Relaxed structures: Hg2SnSiAs4

In Hg2SnSiAs4, a fraction x of the Si atoms was replaced by Ge. Every composition used one cell of 16 atoms with 2 of these sites, and the atoms and the lattice relaxed.

Hg2SnSiAs4 (Fmm2), relaxed in r2SCAN (VASP):
{"group": "Fmm2", "cell": {"a": 8.288, "b": 8.288, "c": 12.261}, "sites": [["As", "8c", 0, 0.2291, 0.3814], ["As", "8d", 0.2289, 0, 0.6186], ["Hg", "8b", 0.25, 0.25, 0.25], ["Si", "4a", 0, 0, 0.4999], ["Sn", "4a", 0, 0, 0.0001]]}

Hg4Sn2SiGeAs8 (Amm2), relaxed in PBEsol (VASP):
{"group": "Amm2", "cell": {"a": 8.333, "b": 8.343, "c": 12.172}, "sites": [["As", "4c", 0.2355, 0, 0.3768], ["As", "4c", 0.2702, 0, 0.8804], ["As", "4d", 0, 0.235, 0.6239], ["As", "4e", 0.5, 0.2303, 0.1186], ["Ge", "2a", 0, 0, 0.5002], ["Hg", "8f", 0.2527, 0.2486, 0.7501], ["Si", "2b", 0.5, 0, 0.9999], ["Sn", "2a", 0, 0, 0.0012], ["Sn", "2b", 0.5, 0, 0.4989]]}

Hg2SnGeAs4 (Fmm2), relaxed in r2SCAN (VASP):
{"group": "Fmm2", "cell": {"a": 8.388, "b": 8.389, "c": 12.297}, "sites": [["As", "8c", 0, 0.2359, 0.3787], ["As", "8d", 0.2359, 0, 0.6213], ["Ge", "4a", 0, 0, 0.5], ["Hg", "8b", 0.25, 0.25, 0.25], ["Sn", "4a", 0, 0, 0]]}

Hg2SnGeAs4 (Fmm2), relaxed in PBEsol (VASP):
{"group": "Fmm2", "cell": {"a": 8.378, "b": 8.389, "c": 12.197}, "sites": [["As", "8c", 0, 0.2362, 0.3775], ["As", "8d", 0.2362, 0, 0.6227], ["Ge", "4a", 0, 0, 0.5], ["Hg", "8b", 0.25, 0.25, 0.2499], ["Sn", "4a", 0, 0, 0]]}
